Computed properties of Mg2Hf3TiO10 (Cm)

Mg2Hf3TiO10 was derived from MgTi2O5 (Cmcm) by replacing 75% of the Ti by Hf in an ordered pattern.

r2SCAN: meta-GGA DFT (VASP), gave the structure
HSE06: hybrid DFT (VASP), at the r2SCAN geometry
PBEsol: plane-wave DFT (VASP), relaxed for itself

Computing times, on virtual CPUs of a shared Intel Xeon server
Method | k-points | One run
r2SCAN (VASP) | 7×7×3 | not given
r2SCAN (GPAW) | 7×7×3 | 39 min on 8 CPUs
PBEsol (VASP) | 7×7×3 | not given
r2SCAN-L (VASP) | 7×7×3 | not given
HSE06 (VASP) | 4×4×2 | not given
HSE06+BSE (VASP) | 7×7×2 | not given
PBEsol+DMFT (w2dynamics) | 10×10×4 | not given
One run is the wall time to compute the 16-atom cell from scratch, at fixed geometry with those k-points, plus any analysis of its bands, orbitals and charges, which differs between methods. The time of a method with +BSE in its name includes its semilocal bands and screening, but not the run whose gap it borrows. DMFT's k-points and times are for primitive cells, which can have fewer atoms, and one run covers its bands and all the iterations of its loop.

Method | Band gap (eV) | Formation energy (eV/atom) | Volume per atom (Å³) | Harmonic-mean hole mass (m_e)
r2SCAN | 3.74 | −3.571 | 12.67 | 1.09
HSE06 | 4.99 | n/a | n/a | n/a
PBEsol | 3.32 | −3.339 | 12.64 | n/a

In r2SCAN the gap is nearly direct; the valence edge is mainly O p; the conduction edge is mainly Ti d. Dynamical mean-field theory (PBEsol+DMFT in w2dynamics; U = 4.6 eV and J = 0.57 eV on Ti d; a static U of 8 eV on O p) describes the paramagnet at 600 K. Such results depend on U and J, and a gap is typically 0.6 eV off. The paramagnet is an insulator, whose states are 1% Ti d just below the gap and 88% just above. It has a gap of about 4.5 eV and no large unscreened d moment. Excitons were added by the Bethe-Salpeter equation (HSE06+BSE, in VASP), on PBEsol bands moved rigidly to the gap of HSE06. In tests, such excitons' binding energies lay up to 35% above those of published calculations. The ions are held still. In a polar crystal their screening weakens the real binding, at times severalfold if it is well under 1 eV. The equation's k-mesh and limited bands can put its refractive index 5% off, or 10% near the absorption edge. HSE06's gap is often 1 to 3 eV too narrow in a wide-gap crystal, and about 1 eV in a thin film, which puts the excitons too low by as much, and an index up to 15% too high. In HSE06+BSE, the lowest direct exciton's binding energy is 1.25 eV, the lowest bright exciton's energy is 4.09 eV and the mean refractive index at 589 nm is 2.03. The binding energy counts from the smallest direct gap, and that exciton is dark or weak.

At 0 K, the machine-learned potential SevenNet-0 finds it unstable against strain. Its r2SCAN energy of mixing from MgTi2O5 and MgHf2O5 in the Cmcm structure is +10 meV/atom.

data_Mg2Hf3TiO10
_symmetry_space_group_name_H-M 'Cm'
_symmetry_Int_Tables_number 8
_cell_length_a 10.129
_cell_length_b 3.903
_cell_length_c 10.255
_cell_angle_alpha 90
_cell_angle_beta 90.92
_cell_angle_gamma 90
loop_
_atom_site_label
_atom_site_fract_x
_atom_site_fract_y
_atom_site_fract_z
O1 0.7743 0 0.7576
O2 0.2262 0 0.2475
O3 0.0359 0 0.882
O4 0.9465 0 0.1072
O5 0.9494 0 0.3871
O6 0.0541 0 0.6156
O7 0.3096 0 0.9336
O8 0.6918 0 0.0598
O9 0.6945 0 0.4337
O10 0.3095 0 0.5712
Mg1 0.191 0 0.7557
Mg2 0.8127 0 0.247
Hf1 0.1376 0 0.4322
Hf2 0.8657 0 0.5733
Ti1 0.8643 0 0.9331
Hf3 0.1368 0 0.0631